Relaxed structures: TiHfO4

One point defect at a time was put into TiHfO4: Hf vacancy; Ti-on-Hf antisite; Ti vacancy. The perfect cell has 24 atoms. Its lattice was held, and the atoms relaxed.

A neutral Hf vacancy in TiHfO4 (Pmma), 24-atom cell, spin-polarized, relaxed in PBE (VASP):
23
Lattice="-6.133 6.1655 0 -6.133 -6.1655 0 6.133 0 8.704" pbc="T T T"
O -3.256 3.08 0.041
O -5.881 -3.09 0.078
Hf -7.647 -3.086 1.051
O -1.595 -1.174 2.226
O -7.742 1.174 2.244
O -7.66 -1.59 2.278
O -1.531 1.586 2.281
Ti -7.694 -0.09 3.4
Ti -1.559 0.081 3.395
O 0.012 -0.064 4.451
O -3.132 -0.015 4.451
O 3.001 -0.001 4.457
O -6.119 0.058 4.453
Ti -4.625 0.013 5.451
Ti 1.505 -0.02 5.453
O -4.734 -1.526 6.527
O 1.4 1.521 6.525
O 1.624 -1.533 6.562
O -4.498 1.528 6.558
O -1.984 3.104 7.649
Hf 1.268 3.08 7.623
Hf 1.848 -3.086 7.651
O -0.876 3.049 8.399

A neutral Ti-on-Hf antisite in TiHfO4 (Pmma), 24-atom cell, relaxed in PBE (VASP):
{"group": "Fmm2", "cell": {"a": 12.266, "b": 12.331, "c": 17.408}, "sites": [["Hf", "4a", 0, 0, 0.5572], ["Hf", "8d", 0.2443, 0, 0.1903], ["O", "8c", 0, 0.123, 0.997], ["O", "8c", 0, 0.1326, 0.494], ["O", "8d", 0.1188, 0, 0.1206], ["O", "8d", 0.127, 0, 0.6246], ["O", "16e", 0.1249, 0.2444, 0.8762], ["O", "16e", 0.2443, 0.1298, 0.2557], ["Ti", "4a", 0, 0, 0.0573], ["Ti", "8b", 0.25, 0.25, 0.3173], ["Ti", "8c", 0, 0.2443, 0.9352]]}
